Computed properties of NdLiOS (P4/nmm)

This crystal was modelled from NdCuOS (P4/nmm) by replacing Cu by Na, then replacing Na by Li.

Method
PBEsol: plane-wave DFT (VASP), gave the structure
MACE-MPA-0: machine-learned potential, relaxed for itself

Computing times, on virtual CPUs of a shared server
Method | k-points | One run
PBEsol (VASP) | 11×11×5 | 3.1 min on 8 CPUs
MACE-MPA-0 | n/a | under 1 s on 1 CPU
One run is the wall time to compute the 8-atom cell from scratch, at fixed geometry with those k-points, plus any analysis of its bands, orbitals and charges, which differs between methods.

The formation energy's elemental references include the S8 molecule. PBEsol: Without U the 4f levels lie too near the Fermi level. The spins were started parallel, and another order may lie lower.

Structure
The crystal is tetragonal (P4/nmm). Its primitive cell in fractional coordinates:
a, b, c = 3.866, 3.866, 8.541 Å; α, β, γ = 90°, 90°, 90°
O 0.5 0.5 0
O 0 0 0
S 0.5 0 0.6695
S 0 0.5 0.3305
Li 0.5 0.5 0.5
Li 0 0 0.5
Nd 0.5 0 0.1412
Nd 0 0.5 0.8588

Nd has 4 O at 2.28 Å.

Properties
Property | PBEsol | MACE-MPA-0
Formation energy (eV/atom) | −2.408 | −2.466
Spin moment per atom (μB) | 0.75 | n/a
Volume per atom (Å³) | 15.96 | 16.91
Bulk modulus (GPa) | n/a | 77

It has no band gap in PBEsol.

Stability
At 0 K, MACE-MPA-0 finds no imaginary vibration in a supercell of 32 atoms.